Crystal record: NbWO4 (P2/m)

This crystal was built from NbS2 (R-3m) by replacing 50% of the Nb by W in an ordered pattern, then replacing S by O.

How was it computed?
The geometry is from rVV10 (our DFT code, 420 eV cutoff) under symmetry constraints. Single-point runs followed with the hybrid HSE06 (our DFT code). Values from r2SCAN+rVV10 (our DFT code) and BEEF-vdW (VASP) follow a separate relaxation.

Computing times, on virtual CPUs of a shared AMD EPYC server
Method | k-points | One run
rVV10 (our DFT code) | 9×14×8 | 70 s on 1 CPU
BEEF-vdW (VASP) | 9×14×8 | not given
r2SCAN+rVV10 (our DFT code) | 9×14×8 | 52 s on 1 CPU
HSE06 (our DFT code) | 7×11×7 | 56 s on 4 CPUs
PBEsol+DMFT (w2dynamics) | 12×8×8 | not given
One run is the wall time to compute the 6-atom cell from scratch, at fixed geometry with those k-points, plus any analysis of its bands, orbitals and charges, which differs between methods. DMFT's k-points and times are for primitive cells, which can have fewer atoms, and one run covers its bands and all the iterations of its loop.

A machine-learned potential finds that this structure, once disturbed, distorts and gains at least 89 meV per atom. HSE06 tends to make a metal's bands too wide and its moments too large, so a GGA is often nearer to measurement. BEEF-vdW is a GGA with nonlocal correlation for dispersion forces, fitted with surface chemistry in mind. The density of states is a broadened average over interpolated bands, and can be 20% or more from the value at the Fermi level itself. The geometry comes from the rVV10 functional, which tends to make lattice constants too large, by up to about 3%.

Where are the atoms?
data_NbWO4
_symmetry_space_group_name_H-M 'P2/m'
_symmetry_Int_Tables_number 10
_cell_length_a 5.029
_cell_length_b 3.083
_cell_length_c 5.119
_cell_angle_alpha 90
_cell_angle_beta 110.85
_cell_angle_gamma 90
loop_
_atom_site_label
_atom_site_fract_x
_atom_site_fract_y
_atom_site_fract_z
O1 0.2412 0 0.7401
O2 0.2445 0.5 0.2341
W1 0 0 0
Nb1 0 0.5 0.5

What is known of its stability?
At 0 K, rVV10 finds it unstable against strain.

What does the calculation predict?
Property | rVV10 | HSE06 | r2SCAN+rVV10 | BEEF-vdW
Formation energy (eV/atom) | −2.021 | n/a | −2.051 | −1.877
Volume per atom (Å³) | 12.36 | n/a | 11.93 | 13.07
Density of states at E_F (states/eV per atom) | 0.55 | 0.33 | 0.43 | 0.50
Highest phonon at Γ (cm⁻¹) | 580 | n/a | 622 | n/a

It has no band gap in rVV10, and the states at the Fermi level are mainly W d, Nb d and O p. It has none in HSE06 either. Dynamical mean-field theory (PBEsol+DMFT in w2dynamics; U = 3.1 eV and J = 0.48 eV on Nb d; a static U of 8 eV on O p) describes the paramagnet at 600 K. Such results depend on U and J, and some true Mott insulators stay metals. The paramagnet is a Fermi liquid. It has a mass enhancement of 1.0 and no large unscreened d moment.